Relaxed structures: NiCu5

In NiCu5, every Ni atom was replaced by Co or Pt. Each began in the structure of NiCu5, and the atoms and the lattice relaxed within its symmetry.

NiCu5 (P4/mmm), relaxed in PBE (VASP):
{"group": "P4/mmm", "cell": {"a": 2.556, "c": 10.824}, "sites": [["Cu", "1a", 0, 0, 0], ["Cu", "2g", 0, 0, 0.3382], ["Cu", "2h", 0.5, 0.5, 0.1693], ["Ni", "1d", 0.5, 0.5, 0.5]]}

NiCu5 (P4/mmm), relaxed in r2SCAN (VASP):
{"group": "P4/mmm", "cell": {"a": 2.516, "c": 10.689}, "sites": [["Cu", "1a", 0, 0, 0], ["Cu", "2g", 0, 0, 0.3378], ["Cu", "2h", 0.5, 0.5, 0.1691], ["Ni", "1d", 0.5, 0.5, 0.5]]}

NiCu5 (P4/mmm), relaxed in RPBE (SIESTA):
{"group": "P4/mmm", "cell": {"a": 2.579, "c": 10.98}, "sites": [["Cu", "1a", 0, 0, 0], ["Cu", "2g", 0, 0, 0.3382], ["Cu", "2h", 0.5, 0.5, 0.1692], ["Ni", "1d", 0.5, 0.5, 0.5]]}

CoCu5 (P4/mmm), spin-polarized, relaxed in PBE (VASP):
{"group": "P4/mmm", "cell": {"a": 2.529, "c": 11.084}, "sites": [["Co", "1d", 0.5, 0.5, 0.5], ["Cu", "1a", 0, 0, 0], ["Cu", "2g", 0, 0, 0.3352], ["Cu", "2h", 0.5, 0.5, 0.1673]]}

CoCu5 (P4/mmm), spin-polarized, relaxed in RPBE (SIESTA):
{"group": "P4/mmm", "cell": {"a": 2.547, "c": 11.316}, "sites": [["Co", "1d", 0.5, 0.5, 0.5], ["Cu", "1a", 0, 0, 0], ["Cu", "2g", 0, 0, 0.3343], ["Cu", "2h", 0.5, 0.5, 0.1668]]}

PtCu5 (P4/mmm), relaxed in PBE (VASP):
{"group": "P4/mmm", "cell": {"a": 2.744, "c": 10.112}, "sites": [["Cu", "1a", 0, 0, 0], ["Cu", "2g", 0, 0, 0.3206], ["Cu", "2h", 0.5, 0.5, 0.16], ["Pt", "1d", 0.5, 0.5, 0.5]]}

PtCu5 (P4/mmm), relaxed in RPBE (SIESTA):
{"group": "P4/mmm", "cell": {"a": 2.782, "c": 10.142}, "sites": [["Cu", "1a", 0, 0, 0], ["Cu", "2g", 0, 0, 0.3211], ["Cu", "2h", 0.5, 0.5, 0.1604], ["Pt", "1d", 0.5, 0.5, 0.5]]}

PtCu5 (P4/mmm), held on the lattice of NiCu5, relaxed in PBEsol (Quantum ESPRESSO):
{"group": "P4/mmm", "cell": {"a": 2.505, "c": 10.605}, "sites": [["Cu", "1a", 0, 0, 0], ["Cu", "2g", 0, 0, 0.3196], ["Cu", "2h", 0.5, 0.5, 0.1595], ["Pt", "1d", 0.5, 0.5, 0.5]]}

PtCu5 (P4/mmm), held on the lattice of NiCu5, relaxed in PBE (VASP):
{"group": "P4/mmm", "cell": {"a": 2.555, "c": 10.822}, "sites": [["Cu", "1a", 0, 0, 0], ["Cu", "2g", 0, 0, 0.3205], ["Cu", "2h", 0.5, 0.5, 0.16], ["Pt", "1d", 0.5, 0.5, 0.5]]}

PtCu5 (P4/mmm), held on the lattice of NiCu5, relaxed in RPBE (SIESTA):
{"group": "P4/mmm", "cell": {"a": 2.578, "c": 10.98}, "sites": [["Cu", "1a", 0, 0, 0], ["Cu", "2g", 0, 0, 0.3212], ["Cu", "2h", 0.5, 0.5, 0.1603], ["Pt", "1d", 0.5, 0.5, 0.5]]}
